Relaxed structures: GeSiO4

The amount of Sb in GeSiO4 was varied, by putting it in place of one Si atom in cells of 48 and 24 atoms. In each cell the atoms and the lattice relaxed.

Sb substituting for Si in GeSiO4 (Cmmm), 12.5% Sb, relaxed in PBE (VASP):
{"group": "Fmmm", "cell": {"a": 11.388, "b": 12.449, "c": 12.522}, "sites": [["Ge", "16n", 0.1267, 0, 0.253], ["Ge", "16o", 0.1263, 0.2429, 0.5], ["O", "8h", 0, 0.1431, 0.5], ["O", "8h", 0, 0.1633, 0], ["O", "16k", 0.25, 0.1025, 0.25], ["O", "16m", 0, 0.0997, 0.2457], ["O", "16n", 0.1227, 0, 0.4081], ["O", "16n", 0.1434, 0, 0.098], ["O", "16o", 0.2492, 0.1491, 0], ["O", "32p", 0.1246, 0.2479, 0.3417], ["Sb", "4a", 0, 0, 0], ["Si", "4b", 0, 0, 0.5], ["Si", "8c", 0, 0.25, 0.25], ["Si", "8f", 0.25, 0.25, 0.25], ["Si", "8g", 0.2429, 0, 0.5]]}

Sb substituting for Si in GeSiO4 (Cmmm), 25% Sb, relaxed in PBE (VASP):
{"group": "Immm", "cell": {"a": 6.327, "b": 6.347, "c": 11.533}, "sites": [["Ge", "4j", 0, 0.5, 0.1289], ["Ge", "4j", 0, 0.5, 0.3718], ["O", "4g", 0, 0.3167, 0], ["O", "4h", 0, 0.3045, 0.5], ["O", "8l", 0, 0.2976, 0.2499], ["O", "8m", 0.181, 0, 0.3786], ["O", "8m", 0.1943, 0, 0.1445], ["Sb", "2a", 0, 0, 0], ["Si", "2c", 0, 0, 0.5], ["Si", "4i", 0, 0, 0.2588]]}
